Relaxed structures: HfWSi

The outermost plane of Hf on both faces of a (100) film of HfWSi was replaced by Ti, Zr or Ta. The film has 18 atoms in its cell. They relaxed, at the in-plane lattice that an earlier step gave it.

A (100) film of HfWSi, about 10 Å thick, relaxed in PBEsol (VASP):
18
Lattice="3.4829 0 0 0 8.1325 0 0 0 22.759" pbc="T T F"
Hf 0.871 6.716 6.739
W 0.871 3.621 7.346
Si 0.871 1.153 7.792
Si 2.612 5.163 7.948
W 2.612 7.62 8.729
Hf 2.612 2.715 9.331
Hf 0.871 5.439 9.994
W 0.871 0.503 10.551
Si 2.612 7.021 11.348
Si 0.871 2.954 11.411
W 2.612 4.569 12.208
Hf 2.612 1.373 12.765
Hf 0.871 6.781 13.428
W 0.871 3.554 14.03
Si 0.871 1.097 14.811
Si 2.612 5.219 14.966
W 2.612 7.687 15.413
Hf 2.612 2.65 16.02

A (100) film of HfWSi, about 10 Å thick, with Ti for the outermost Hf, relaxed in PBEsol (VASP):
18
Lattice="3.4829 0 0 0 8.1325 0 0 0 22.3139" pbc="T T F"
Ti 0.871 6.767 6.699
W 0.871 3.603 7.168
Si 0.871 1.134 7.585
Si 2.612 5.204 7.631
W 2.612 7.616 8.528
Hf 2.612 2.704 9.122
Hf 0.871 5.422 9.736
W 0.871 0.498 10.357
Si 2.612 7.002 11.111
Si 0.871 2.935 11.203
W 2.612 4.565 11.957
Hf 2.612 1.356 12.578
Hf 0.871 6.77 13.192
W 0.871 3.55 13.786
Si 0.871 1.137 14.683
Si 2.612 5.2 14.729
W 2.612 7.67 15.146
Ti 2.612 2.7 15.615

A (100) film of HfWSi, about 10 Å thick, with Zr for the outermost Hf, relaxed in PBEsol (VASP):
18
Lattice="3.4829 0 0 0 8.1325 0 0 0 22.3139" pbc="T T F"
Zr 0.871 6.723 6.469
W 0.871 3.61 7.135
Si 0.871 1.145 7.569
Si 2.612 5.17 7.715
W 2.612 7.623 8.51
Hf 2.612 2.715 9.111
Hf 0.871 5.441 9.763
W 0.871 0.502 10.334
Si 2.612 7.019 11.123
Si 0.871 2.953 11.191
W 2.612 4.569 11.98
Hf 2.612 1.375 12.551
Hf 0.871 6.781 13.203
W 0.871 3.557 13.804
Si 0.871 1.104 14.599
Si 2.612 5.212 14.745
W 2.612 7.677 15.179
Zr 2.612 2.657 15.844

A (100) film of HfWSi, about 10 Å thick, with Ta for the outermost Hf, relaxed in PBEsol (VASP):
18
Lattice="3.4829 0 0 0 8.1325 0 0 0 22.3139" pbc="T T F"
Ta 0.871 6.675 6.686
W 0.871 3.658 7.09
Si 0.871 1.149 7.536
Si 2.612 5.152 7.777
W 2.612 7.617 8.486
Hf 2.612 2.707 9.086
Hf 0.871 5.436 9.793
W 0.871 0.523 10.324
Si 2.612 7.034 11.128
Si 0.871 2.968 11.186
W 2.612 4.589 11.99
Hf 2.612 1.37 12.521
Hf 0.871 6.773 13.228
W 0.871 3.55 13.828
Si 0.871 1.086 14.537
Si 2.612 5.215 14.778
W 2.612 7.724 15.224
Ta 2.612 2.608 15.628
